Relaxed structures: CsRbK2I4

In CsRbK2I4, every Rb atom was replaced by Na or Tl. Each began in the structure of CsRbK2I4, and the atoms and the lattice relaxed within its symmetry.

CsRbK2I4 (P2/m), relaxed in HSE06 (our DFT code):
{"group": "P2/m", "cell": {"a": 9.042, "b": 5.215, "c": 9.076, "beta": 109.36}, "sites": [["Cs", "1a", 0, 0, 0], ["I", "2m", 0.2509, 0, 0.735], ["I", "2n", 0.2627, 0.5, 0.27], ["K", "1f", 0, 0.5, 0.5], ["K", "1g", 0.5, 0, 0.5], ["Rb", "1e", 0.5, 0.5, 0]]}

CsRbK2I4 (P2/m), relaxed in r2SCAN+rVV10 (VASP):
{"group": "P2/m", "cell": {"a": 8.877, "b": 5.113, "c": 8.941, "beta": 109.24}, "sites": [["Cs", "1a", 0, 0, 0], ["I", "2m", 0.2511, 0, 0.7332], ["I", "2n", 0.2641, 0.5, 0.2722], ["K", "1f", 0, 0.5, 0.5], ["K", "1g", 0.5, 0, 0.5], ["Rb", "1e", 0.5, 0.5, 0]]}

CsRbK2I4 (P2/m), relaxed in MS-PBEl (VASP):
{"group": "P2/m", "cell": {"a": 9.268, "b": 5.347, "c": 9.302, "beta": 109.37}, "sites": [["Cs", "1a", 0, 0, 0], ["I", "2m", 0.2508, 0, 0.7355], ["I", "2n", 0.2621, 0.5, 0.2693], ["K", "1f", 0, 0.5, 0.5], ["K", "1g", 0.5, 0, 0.5], ["Rb", "1e", 0.5, 0.5, 0]]}

CsRbK2I4 (P2/m), relaxed in HISS (our DFT code):
{"group": "P2/m", "cell": {"a": 8.995, "b": 5.187, "c": 9.028, "beta": 109.36}, "sites": [["Cs", "1a", 0, 0, 0], ["I", "2m", 0.251, 0, 0.7352], ["I", "2n", 0.2626, 0.5, 0.2698], ["K", "1f", 0, 0.5, 0.5], ["K", "1g", 0.5, 0, 0.5], ["Rb", "1e", 0.5, 0.5, 0]]}

CsNaK2I4 (P2/m), relaxed in PBEsol (our DFT code):
{"group": "P2/m", "cell": {"a": 8.611, "b": 4.98, "c": 8.701, "beta": 109.29}, "sites": [["Cs", "1a", 0, 0, 0], ["I", "2m", 0.2434, 0, 0.7274], ["I", "2n", 0.2562, 0.5, 0.2781], ["K", "1e", 0.5, 0.5, 0], ["K", "1g", 0.5, 0, 0.5], ["Na", "1f", 0, 0.5, 0.5]]}

CsNaK2I4 (P2/m), relaxed in r2SCAN (our DFT code):
{"group": "P2/m", "cell": {"a": 8.72, "b": 5.044, "c": 8.844, "beta": 109.21}, "sites": [["Cs", "1a", 0, 0, 0], ["I", "2m", 0.2447, 0, 0.7279], ["I", "2n", 0.2568, 0.5, 0.279], ["K", "1e", 0.5, 0.5, 0], ["K", "1g", 0.5, 0, 0.5], ["Na", "1f", 0, 0.5, 0.5]]}

CsNaK2I4 (P2/m), relaxed in LDA (GPAW):
{"group": "P2/m", "cell": {"a": 8.399, "b": 4.854, "c": 8.506, "beta": 109.22}, "sites": [["Cs", "1a", 0, 0, 0], ["I", "2m", 0.2442, 0, 0.7263], ["I", "2n", 0.2587, 0.5, 0.2792], ["K", "1e", 0.5, 0.5, 0], ["K", "1g", 0.5, 0, 0.5], ["Na", "1f", 0, 0.5, 0.5]]}

CsNaK2I4 (P2/m), relaxed in r2SCAN+rVV10 (VASP):
{"group": "P2/m", "cell": {"a": 8.624, "b": 4.983, "c": 8.753, "beta": 109.17}, "sites": [["Cs", "1a", 0, 0, 0], ["I", "2m", 0.2436, 0, 0.7263], ["I", "2n", 0.2576, 0.5, 0.2793], ["K", "1e", 0.5, 0.5, 0], ["K", "1g", 0.5, 0, 0.5], ["Na", "1f", 0, 0.5, 0.5]]}

CsNaK2I4 (P2/m), relaxed in MS-PBEl (VASP):
{"group": "P2/m", "cell": {"a": 8.959, "b": 5.184, "c": 9.069, "beta": 109.31}, "sites": [["Cs", "1a", 0, 0, 0], ["I", "2m", 0.2465, 0, 0.7313], ["I", "2n", 0.2519, 0.5, 0.2804], ["K", "1e", 0.5, 0.5, 0], ["K", "1g", 0.5, 0, 0.5], ["Na", "1f", 0, 0.5, 0.5]]}

CsNaK2I4 (P2/m), relaxed in HISS (our DFT code):
{"group": "P2/m", "cell": {"a": 8.728, "b": 5.055, "c": 8.828, "beta": 109.3}, "sites": [["Cs", "1a", 0, 0, 0], ["I", "2m", 0.2445, 0, 0.7287], ["I", "2n", 0.2547, 0.5, 0.279], ["K", "1e", 0.5, 0.5, 0], ["K", "1g", 0.5, 0, 0.5], ["Na", "1f", 0, 0.5, 0.5]]}

CsTlK2I4 (P2/m), relaxed in PBEsol (our DFT code):
{"group": "P2/m", "cell": {"a": 8.74, "b": 5.036, "c": 8.768, "beta": 109.29}, "sites": [["Cs", "1a", 0, 0, 0], ["I", "2m", 0.262, 0, 0.7454], ["I", "2n", 0.2696, 0.5, 0.2648], ["K", "1f", 0, 0.5, 0.5], ["K", "1g", 0.5, 0, 0.5], ["Tl", "1e", 0.5, 0.5, 0]]}

CsTlK2I4 (P2/m), relaxed in r2SCAN (our DFT code):
{"group": "P2/m", "cell": {"a": 8.877, "b": 5.115, "c": 8.939, "beta": 109.22}, "sites": [["Cs", "1a", 0, 0, 0], ["I", "2m", 0.2596, 0, 0.7421], ["I", "2n", 0.2689, 0.5, 0.2675], ["K", "1f", 0, 0.5, 0.5], ["K", "1g", 0.5, 0, 0.5], ["Tl", "1e", 0.5, 0.5, 0]]}

CsTlK2I4 (P2/m), relaxed in LDA (GPAW):
{"group": "P2/m", "cell": {"a": 8.525, "b": 4.903, "c": 8.564, "beta": 109.18}, "sites": [["Cs", "1a", 0, 0, 0], ["I", "2m", 0.2619, 0, 0.7434], ["I", "2n", 0.2709, 0.5, 0.2673], ["K", "1f", 0, 0.5, 0.5], ["K", "1g", 0.5, 0, 0.5], ["Tl", "1e", 0.5, 0.5, 0]]}

CsTlK2I4 (P2/m), relaxed in r2SCAN+rVV10 (VASP):
{"group": "P2/m", "cell": {"a": 8.768, "b": 5.047, "c": 8.853, "beta": 109.13}, "sites": [["Cs", "1a", 0, 0, 0], ["I", "2m", 0.2597, 0, 0.7414], ["I", "2n", 0.2692, 0.5, 0.2682], ["K", "1f", 0, 0.5, 0.5], ["K", "1g", 0.5, 0, 0.5], ["Tl", "1e", 0.5, 0.5, 0]]}

CsTlK2I4 (P2/m), relaxed in MS-PBEl (VASP):
{"group": "P2/m", "cell": {"a": 9.135, "b": 5.275, "c": 9.167, "beta": 109.34}, "sites": [["Cs", "1a", 0, 0, 0], ["I", "2m", 0.2603, 0, 0.7445], ["I", "2n", 0.2681, 0.5, 0.2646], ["K", "1f", 0, 0.5, 0.5], ["K", "1g", 0.5, 0, 0.5], ["Tl", "1e", 0.5, 0.5, 0]]}

CsTlK2I4 (P2/m), relaxed in HISS (our DFT code):
{"group": "P2/m", "cell": {"a": 8.894, "b": 5.126, "c": 8.921, "beta": 109.31}, "sites": [["Cs", "1a", 0, 0, 0], ["I", "2m", 0.2599, 0, 0.7437], ["I", "2n", 0.2681, 0.5, 0.2655], ["K", "1f", 0, 0.5, 0.5], ["K", "1g", 0.5, 0, 0.5], ["Tl", "1e", 0.5, 0.5, 0]]}
